Ba2YNi4O8 (Cmmm)

This crystal was derived from Ba2YCu4O8 (Cmmm) by replacing Cu by Ni.

How was it computed?
The geometry is from PBE (420 eV cutoff) under symmetry constraints. Single-point runs followed with r2SCAN. Values from the machine-learned potential MACE-MPA-0 follow a separate relaxation.

Computing times, on virtual CPUs of a shared Intel Xeon (Granite Rapids) server
Method | k-points | One run
PBE | 8×8×8 | 2 min on 8 CPUs
r2SCAN | 8×8×8 | 3.6 min on 8 CPUs
MACE-MPA-0 | n/a | under 1 s on 1 CPU
One run is the wall time to compute the 15-atom cell from scratch, at fixed geometry with those k-points, plus any analysis of its bands, orbitals and charges, which differs between methods.

The density of states is a broadened average over interpolated bands, and can be 20% or more from the value at the Fermi level itself. PBE often misses the gap of magnetic compounds like this one. The spins were started parallel, and another order may lie lower.

Where are the atoms?
{"space_group": "Cmmm (No. 65)", "abc_angstrom": [3.767, 27.276, 3.896], "angles": [90, 90, 90], "sites": [["O", "4i", 0, 0.144, 0], ["O", "4i", 0, 0.4486, 0], ["O", "4j", 0, 0.0534, 0.5], ["O", "4i", 0, 0.2806, 0], ["Ni", "4i", 0, 0.0642, 0], ["Ni", "4i", 0, 0.2116, 0], ["Y", "2c", 0, 0.5, 0.5], ["Ba", "4j", 0, 0.3634, 0.5]]}

What does the calculation predict?
Property | Method and value
Formation energy (eV/atom) | PBE gives −1.739
Spin moment per atom (μB) | PBE gives 0.12, r2SCAN gives 0.26
Volume per atom (Å³) | PBE gives 13.34, MACE-MPA-0 gives 13.94
Bulk modulus (GPa) | MACE-MPA-0 gives 106
Density of states within 0.4 eV of E_F (states/eV per atom) | PBE gives 0.58, r2SCAN gives 0.29

It has no band gap in PBE, and the states at the Fermi level are mainly Ni d and O p.

What is known of its stability?
At 0 K, MACE-MPA-0 finds it unstable, with imaginary vibration in a supercell of 60 atoms (down to 75i cm⁻¹).